Crystal record: Sc4CoPt3 (Pmm2)

This crystal was built from Zr4CoNi3 (Pmm2) by replacing Zr by Sc, then replacing Ni by Pt.

How was it computed?
VASP relaxed the cell in PBEsol, with PBE PAW potentials (Sc_sv, Co, Pt), a 500 eV cutoff, Gaussian smearing of 0.1 eV. That geometry also served for r2SCAN (VASP). A copy was also relaxed with the machine-learned potential MACE-MPA-0.

Computing times, on virtual CPUs of a shared Intel Xeon server
Method | k-points | One run
PBEsol (VASP) | 12×10×4 | 3.7 min on 12 CPUs
r2SCAN (VASP) | 12×10×4 | 12 min on 16 CPUs
MACE-MPA-0 | n/a | under 1 s on 1 CPU
One run is the wall time to compute the 8-atom cell from scratch, at fixed geometry with those k-points, plus any analysis of its bands, orbitals and charges, which differs between methods.

The density of states is a broadened average over interpolated bands, and can be 20% or more from the value at the Fermi level itself. The spins were started parallel, and another order may lie lower.

What does the calculation predict?
Property | PBEsol | MACE-MPA-0 | r2SCAN
Formation energy (eV/atom) | −0.920 | −0.946 | n/a
Spin moment per atom (μB) | 0.02 | n/a | 0.05
Volume per atom (Å³) | 17.51 | 18.50 | n/a
Bulk modulus (GPa) | n/a | 96 | n/a
Density of states at E_F (states/eV per atom) | 0.82 | n/a | 0.72

It has no band gap in PBEsol.

What is known of its stability?
At 0 K, MACE-MPA-0 finds it unstable, with imaginary vibration in a supercell of 32 atoms (down to 37i cm⁻¹).

Where are the atoms?
The crystal is orthorhombic (Pmm2). Its primitive cell in POSCAR format:
Sc4CoPt3
1.0
3.3206 0 0
0 4.3378 0
0 0 9.7266
Co Pt Sc
1 3 4
Direct
0 0 0.729
0 0.5 0.5646
0.5 0 0.2333
0.5 0.5 0.0551
0 0 0.9906
0 0.5 0.2865
0.5 0 0.5122
0.5 0.5 0.7832